Relaxed structures: AlN

The outermost plane of Al on both faces of a (0001) film of AlN was replaced by Sc, Ga or In. The film has 14 atoms in its cell. They relaxed, at the in-plane lattice that an earlier step gave it.

A (0001) film of AlN, about 15 Å thick, relaxed in PBE (VASP):
14
Lattice="3.3155 0 0 -1.6578 2.8713 0 0 0 25.5325" pbc="T T F"
N 1.658 0.957 6.452
Al 0 1.914 6.545
Al 1.658 0.957 8.571
N 0 1.914 8.589
N 1.658 0.957 10.673
Al 0 1.914 10.675
Al 1.658 0.957 12.766
N 0 1.914 12.766
N 1.658 0.957 14.86
Al 0 1.914 14.857
N 0 1.914 16.944
Al 1.658 0.957 16.962
Al 0 1.914 18.987
N 1.658 0.957 19.08

A (0001) film of AlN, about 15 Å thick, with Sc for the outermost Al, relaxed in PBE (VASP):
14
Lattice="3.3155 0 0 -1.6578 2.8713 0 0 0 25.6723" pbc="T T F"
Sc 0 1.914 6.412
N 1.658 0.957 6.473
Al 1.658 0.957 8.643
N 0 1.914 8.661
N 1.658 0.957 10.743
Al 0 1.914 10.744
Al 1.658 0.957 12.836
N 0 1.914 12.836
N 1.658 0.957 14.929
Al 0 1.914 14.929
Al 1.658 0.957 17.029
N 0 1.914 17.011
N 1.658 0.957 19.199
Sc 0 1.914 19.26

A (0001) film of AlN, about 15 Å thick, with Ga for the outermost Al, relaxed in PBE (VASP):
14
Lattice="3.3155 0 0 -1.6578 2.8713 0 0 0 25.6723" pbc="T T F"
N 1.658 0.957 6.421
Ga 0 1.914 6.439
Al 1.658 0.957 8.635
N 0 1.914 8.651
N 1.658 0.957 10.742
Al 0 1.914 10.745
Al 1.658 0.957 12.836
N 0 1.914 12.836
N 1.658 0.957 14.93
Al 0 1.914 14.927
Al 1.658 0.957 17.038
N 0 1.914 17.022
Ga 0 1.914 19.233
N 1.658 0.957 19.251

A (0001) film of AlN, about 15 Å thick, with In for the outermost Al, relaxed in PBE (VASP):
14
Lattice="3.3155 0 0 -1.6578 2.8713 0 0 0 25.6723" pbc="T T F"
In 0 1.914 5.874
N 1.658 0.957 6.388
Al 1.658 0.957 8.63
N 0 1.914 8.648
N 1.658 0.957 10.745
Al 0 1.914 10.732
Al 1.658 0.957 12.836
N 0 1.914 12.836
N 1.658 0.957 14.927
Al 0 1.914 14.941
Al 1.658 0.957 17.042
N 0 1.914 17.025
N 1.658 0.957 19.284
In 0 1.914 19.798
